Trigonal V3NbHf2N6 from first principles

V3NbHf2N6 was modelled from Cr3NbTi2N6 (P3m1; itself made from TiN by substitution) by replacing Ti by Hf, then replacing Cr by V.

The geometry is from r2SCAN (VASP, 520 eV cutoff) under symmetry constraints. Values from PBEsol (VASP) and the machine-learned potential MACE-MPA-0 follow a separate relaxation.

Computing times, on virtual CPUs of a shared Intel Xeon server
Method | k-points | One run
r2SCAN (VASP) | 11×11×2 | not given
r2SCAN (GPAW) | 11×11×2 | 5.5 min on 8 CPUs
PBEsol (VASP) | 11×11×2 | not given
TM (VASP) | 11×11×2 | not given
HSE03 (VASP) | 6×6×1 | not given
MACE-MPA-0 | n/a | under 1 s on 1 CPU
PBEsol+DMFT (w2dynamics) | 14×14×4 | not given
One run is the wall time to compute the 12-atom cell from scratch, at fixed geometry with those k-points, plus any analysis of its bands, orbitals and charges, which differs between methods. DMFT's k-points and times are for primitive cells, which can have fewer atoms, and one run covers its bands and all the iterations of its loop.

A machine-learned potential finds that this structure, once disturbed, distorts and gains at least 6 meV per atom. The density of states is a broadened average over interpolated bands, and can be 20% or more from the value at the Fermi level itself.

The crystal is trigonal, P3m1 (No. 156), with a = 3.091 Å, c = 14.590 Å. Its sites are N 1c (2/3, 1/3, 0.0948), 1a (0, 0, 0.2519), 1b (1/3, 2/3, 0.4088), 1c (2/3, 1/3, 0.5827), 1a (0, 0, 0.7412), 1b (1/3, 2/3, 0.9215); Hf 1a (0, 0, 0.0069), 1a (0, 0, 0.4970); V 1b (1/3, 2/3, 0.1856), 1c (2/3, 1/3, 0.3180), 1b (1/3, 2/3, 0.6605); Nb 1c (2/3, 1/3, 0.8310).

Formation energy (eV/atom): r2SCAN gives −1.415, PBEsol gives −1.414, MACE-MPA-0 gives −1.263
Volume per atom (Å³): r2SCAN gives 10.06, PBEsol gives 9.81, MACE-MPA-0 gives 10.16
Bulk modulus (GPa): MACE-MPA-0 gives 236
Density of states within 0.4 eV of E_F (states/eV per atom): r2SCAN gives 0.56, PBEsol gives 0.63

It has no band gap in r2SCAN, and the states at the Fermi level are mainly V d. Dynamical mean-field theory (PBEsol+DMFT in w2dynamics; U = 3.1 eV and J = 0.48 eV on Nb d; U = 5.8 eV and J = 0.64 eV on V d; a static U of 6 eV on N p) describes the paramagnet at 600 K. Such results depend on U and J, and some true Mott insulators stay metals. The paramagnet is a bad metal, in which d electrons of V scatter too strongly to form quasiparticles, so it has no mass enhancement. It has unscreened d moments of up to 1.9 μB. These are doubtful, since the loop parted the V sites' d counts by 0.4 electrons, which may be an artefact of its fixed density.

At 0 K, MACE-MPA-0 finds it unstable, with imaginary vibration in a supercell of 48 atoms (down to 71i cm⁻¹).